Relaxed structures: Ga4Al3P3As4

In Ga4Al3P3As4, one Al atom in 6 (next to 2 As and 2 P) was replaced by Be or Hg. All runs used one cell of 28 atoms, in which the atoms and the lattice relaxed.

Ga4Al3P3As4 (Cm), relaxed in r2SCAN:
{"group": "Cm", "cell": {"a": 28.196, "b": 3.95, "c": 5.574, "beta": 101.39}, "sites": [["Al", "2a", 0.0006, 0, 0.9943], ["Al", "2a", 0.146, 0, 0.1553], ["Al", "2a", 0.3559, 0.5, 0.8659], ["As", "2a", 0.0742, 0, 0.8247], ["As", "2a", 0.2844, 0.5, 0.5352], ["As", "2a", 0.4272, 0.5, 0.6772], ["As", "2a", 0.5, 0, 0.2485], ["Ga", "2a", 0.0738, 0.5, 0.5671], ["Ga", "2a", 0.2125, 0.5, 0.7206], ["Ga", "2a", 0.2851, 0, 0.2771], ["Ga", "2a", 0.4261, 0, 0.4199], ["P", "2a", 0.1443, 0.5, 0.3944], ["P", "2a", 0.2143, 0, 0.9648], ["P", "2a", 0.3558, 0, 0.105]]}

Ga4Al3P3As4 (Cm), relaxed in PBEsol:
{"group": "Cm", "cell": {"a": 28.151, "b": 3.945, "c": 5.564, "beta": 101.39}, "sites": [["Al", "2a", 0.0007, 0, 0.9939], ["Al", "2a", 0.1463, 0, 0.1561], ["Al", "2a", 0.3558, 0.5, 0.8662], ["As", "2a", 0.0744, 0, 0.8246], ["As", "2a", 0.2843, 0.5, 0.5348], ["As", "2a", 0.4271, 0.5, 0.6768], ["As", "2a", 0.4999, 0, 0.249], ["Ga", "2a", 0.0739, 0.5, 0.5668], ["Ga", "2a", 0.2124, 0.5, 0.7211], ["Ga", "2a", 0.285, 0, 0.2769], ["Ga", "2a", 0.4259, 0, 0.4195], ["P", "2a", 0.1443, 0.5, 0.3947], ["P", "2a", 0.2145, 0, 0.9645], ["P", "2a", 0.3557, 0, 0.1052]]}

Ga4Al3P3As4 (Cm), relaxed in r2SCAN+D4:
{"group": "Cm", "cell": {"a": 28.094, "b": 3.935, "c": 5.553, "beta": 101.39}, "sites": [["Al", "2a", 0.0007, 0, 0.9942], ["Al", "2a", 0.1461, 0, 0.1554], ["Al", "2a", 0.3559, 0.5, 0.8659], ["As", "2a", 0.0742, 0, 0.8248], ["As", "2a", 0.2844, 0.5, 0.5352], ["As", "2a", 0.4272, 0.5, 0.6772], ["As", "2a", 0.5, 0, 0.2486], ["Ga", "2a", 0.0738, 0.5, 0.5671], ["Ga", "2a", 0.2125, 0.5, 0.7207], ["Ga", "2a", 0.2851, 0, 0.2771], ["Ga", "2a", 0.4261, 0, 0.4199], ["P", "2a", 0.1443, 0.5, 0.3943], ["P", "2a", 0.2144, 0, 0.9647], ["P", "2a", 0.3558, 0, 0.105]]}

Be substituting for Al (next to 2 As and 2 P) in Ga4Al3P3As4 (Cm), 1 in 6, relaxed in r2SCAN:
28
Lattice="-1.0998 -3.9219 5.4439 1.0887 -3.8975 -5.4285 14.0299 1.9747 0.0115" pbc="T T T"
Al 1.142 -3.893 -5.351
As 12.878 -1.932 -4.478
As 2.941 -3.905 -3.715
Ga 12.566 -3.881 -3.05
As 6.493 -3.898 -2.997
Ga 2.594 -5.823 -2.253
Ga 2.602 -1.973 -2.259
P 10.378 -3.892 -2.144
Ga 6.267 -5.817 -1.486
Ga 6.269 -1.967 -1.493
As 0.291 -5.868 -1.36
As 0.305 -1.956 -1.362
Al 10.076 -1.937 -0.829
P 4.136 -5.961 -0.477
P 4.14 -1.854 -0.482
Al -0.014 -3.909 0.052
P 7.947 -5.854 0.197
P 7.942 -1.946 0.191
Al 3.899 -3.903 0.705
Be 3.907 0.016 0.718
As 11.749 -1.946 0.961
Ga 7.736 -3.898 1.536
Ga 7.675 0.014 1.537
As 1.696 -3.918 1.771
Ga 11.489 -3.899 2.39
As 5.516 -3.911 2.542
P 9.311 -3.906 3.304
Al 8.999 -1.945 4.611

Be substituting for Al (next to 2 As and 2 P) in Ga4Al3P3As4 (Cm), 1 in 6, relaxed in PBEsol:
28
Lattice="-1.0958 -3.9102 5.4352 1.0838 -3.8915 -5.4241 13.9861 1.9718 0.0151" pbc="T T T"
Al 1.147 -3.889 -5.34
As 12.835 -1.928 -4.473
As 2.954 -3.896 -3.71
As 6.458 -3.888 -3
Ga 12.524 -3.873 -3.046
Ga 2.595 -5.81 -2.251
Ga 2.604 -1.973 -2.254
P 10.339 -3.882 -2.147
Ga 6.243 -5.802 -1.487
Ga 6.243 -1.967 -1.491
As 0.293 -5.856 -1.366
As 0.309 -1.951 -1.365
Al 10.036 -1.933 -0.832
P 4.121 -5.958 -0.468
P 4.124 -1.834 -0.47
Al -0.014 -3.901 0.052
P 7.914 -5.839 0.197
P 7.907 -1.939 0.193
Al 3.891 -3.894 0.696
Be 3.903 0.013 0.712
As 11.704 -1.939 0.96
Ga 7.713 -3.888 1.531
Ga 7.647 0.015 1.534
As 1.692 -3.907 1.773
Ga 11.454 -3.889 2.388
As 5.497 -3.899 2.542
P 9.28 -3.894 3.297
Al 8.967 -1.938 4.602

Be substituting for Al (next to 2 As and 2 P) in Ga4Al3P3As4 (Cm), 1 in 6, relaxed in r2SCAN+D4:
28
Lattice="-1.096 -3.9075 5.4236 1.0844 -3.8817 -5.4073 13.9795 1.9679 0.0115" pbc="T T T"
Al 1.139 -3.877 -5.329
As 12.831 -1.924 -4.462
As 2.934 -3.89 -3.7
As 6.468 -3.882 -2.986
Ga 12.52 -3.865 -3.038
Ga 2.585 -5.8 -2.242
Ga 2.593 -1.965 -2.249
P 10.34 -3.876 -2.136
Ga 6.243 -5.794 -1.48
Ga 6.245 -1.959 -1.487
As 0.29 -5.846 -1.355
As 0.305 -1.949 -1.358
Al 10.038 -1.929 -0.826
P 4.121 -5.94 -0.473
P 4.125 -1.844 -0.477
Al -0.015 -3.893 0.053
P 7.917 -5.831 0.197
P 7.912 -1.938 0.19
Al 3.885 -3.888 0.702
Be 3.893 0.017 0.716
As 11.706 -1.938 0.957
Ga 7.708 -3.882 1.531
Ga 7.646 0.015 1.531
As 1.69 -3.903 1.765
Ga 11.448 -3.884 2.381
As 5.496 -3.896 2.534
P 9.277 -3.89 3.292
Al 8.966 -1.937 4.593

Hg substituting for Al (next to 2 As and 2 P) in Ga4Al3P3As4 (Cm), 1 in 6, spin-polarized, relaxed in r2SCAN:
28
Lattice="-1.1024 -3.9738 5.4743 1.0992 -3.9706 -5.4727 14.1773 1.9917 0.0281" pbc="T T T"
Al 15.18 -1.979 -5.421
As 12.931 -1.983 -4.481
As 2.674 -3.972 -3.713
Ga 12.726 -3.968 -3.063
As 6.807 -3.969 -2.871
Ga 2.551 -5.947 -2.302
Ga 2.546 -1.995 -2.305
P 10.558 -3.968 -2.109
Ga 6.415 -5.946 -1.498
Ga 6.425 -1.989 -1.496
As 0.275 -5.96 -1.347
As 14.436 0.006 -1.329
Al 10.214 -1.98 -0.815
P 4.22 -5.853 -0.654
P 4.222 -2.089 -0.658
Al 14.157 -1.98 0.068
P 8.053 -5.962 0.229
P 8.073 -1.976 0.23
Al 3.941 -3.97 0.731
Hg 3.945 0.001 0.708
As 11.887 -1.981 0.998
Ga 7.837 -3.969 1.552
Ga 7.901 0.004 1.578
As 1.712 -3.972 1.774
Ga 11.594 -3.967 2.402
As 5.594 -3.969 2.561
P 9.407 -3.969 3.344
Al 9.083 -1.984 4.648

Hg substituting for Al (next to 2 As and 2 P) in Ga4Al3P3As4 (Cm), 1 in 6, spin-polarized, relaxed in PBEsol:
28
Lattice="-1.1018 -3.9702 5.4653 1.0949 -3.9585 -5.4582 14.1501 1.9945 0.0275" pbc="T T T"
Al 15.146 -1.963 -5.403
As 12.895 -1.972 -4.468
As 2.68 -3.963 -3.705
Ga 12.699 -3.952 -3.05
As 6.785 -3.956 -2.868
Ga 2.548 -5.928 -2.291
Ga 2.546 -1.989 -2.296
P 10.534 -3.954 -2.103
Ga 6.4 -5.926 -1.491
Ga 6.411 -1.98 -1.49
As 0.276 -5.949 -1.342
As 14.412 0.012 -1.329
Al 10.185 -1.97 -0.815
P 4.211 -5.852 -0.644
P 4.214 -2.074 -0.649
Al 14.127 -1.969 0.073
P 8.029 -5.947 0.235
P 8.049 -1.968 0.234
Al 3.936 -3.963 0.729
Hg 3.941 0.005 0.703
As 11.856 -1.973 0.998
Ga 7.822 -3.958 1.549
Ga 7.887 0.01 1.574
As 1.71 -3.965 1.777
Ga 11.568 -3.955 2.403
As 5.584 -3.961 2.561
P 9.386 -3.96 3.338
Al 9.056 -1.978 4.634

Hg substituting for Al (next to 2 As and 2 P) in Ga4Al3P3As4 (Cm), 1 in 6, spin-polarized, relaxed in r2SCAN+D4:
28
Lattice="-1.0982 -3.9588 5.4539 1.095 -3.9556 -5.4522 14.1252 1.9843 0.0284" pbc="T T T"
Al 15.123 -1.972 -5.401
As 12.881 -1.976 -4.464
As 2.663 -3.957 -3.699
Ga 12.68 -3.953 -3.051
As 6.783 -3.954 -2.86
Ga 2.542 -5.924 -2.293
Ga 2.537 -1.987 -2.296
P 10.52 -3.953 -2.101
Ga 6.392 -5.924 -1.492
Ga 6.402 -1.981 -1.489
As 0.275 -5.937 -1.343
As 14.383 0.006 -1.324
Al 10.176 -1.973 -0.812
P 4.204 -5.831 -0.651
P 4.207 -2.081 -0.655
Al 14.105 -1.972 0.068
P 8.022 -5.939 0.229
P 8.042 -1.969 0.23
Al 3.927 -3.955 0.731
Hg 3.932 0.001 0.707
As 11.843 -1.973 0.994
Ga 7.809 -3.954 1.546
Ga 7.873 0.005 1.571
As 1.706 -3.957 1.768
Ga 11.551 -3.952 2.394
As 5.574 -3.954 2.552
P 9.372 -3.954 3.332
Al 9.048 -1.977 4.629
